Relaxed structures: EuF2

Films of EuF2 with (111) faces were cut to different thicknesses. Each has the bulk's composition, and bare surfaces. The in-plane lattice was held at the bulk's, and all atoms relaxed.

EuF2 (Fm-3m), spin-polarized, relaxed in PBEsol (VASP):
{"group": "Fm-3m", "cell": {"a": 5.75}, "sites": [["Eu", "4a", 0, 0, 0], ["F", "8c", 0.25, 0.25, 0.25]]}

The (111) surface of EuF2 (Fm-3m), 6.6 Å film, spin-polarized, relaxed in PBEsol (VASP):
6
Lattice="4.0662 0 0 -2.0331 3.5214 0 0 0 17.9801" pbc="T T F"
F 0 0 6.585
Eu 0 2.348 7.341
F 2.033 1.174 8.218
F 0 2.348 9.762
Eu 2.033 1.174 10.639
F 0 0 11.395

The (111) surface of EuF2 (Fm-3m), 10.0 Å film, spin-polarized, relaxed in PBEsol (VASP):
9
Lattice="4.0662 0 0 -2.0331 3.5214 0 0 0 21.3002" pbc="T T F"
F 0 0 6.565
Eu 0 2.348 7.336
F 2.033 1.174 8.187
F 0 2.348 9.798
Eu 2.033 1.174 10.65
F 0 0 11.502
F 2.033 1.174 13.113
Eu 0 0 13.964
F 0 2.348 14.735

The (111) surface of EuF2 (Fm-3m), 13.3 Å film, spin-polarized, relaxed in PBEsol (VASP):
12
Lattice="4.0662 0 0 -2.0331 3.5214 0 0 0 24.6203" pbc="T T F"
F 0 0 6.561
Eu 0 2.348 7.331
F 2.033 1.174 8.186
F 0 2.348 9.784
Eu 2.033 1.174 10.646
F 0 0 11.468
F 2.033 1.174 13.152
Eu 0 0 13.974
F 0 2.348 14.837
F 0 0 16.435
Eu 0 2.348 17.289
F 2.033 1.174 18.059
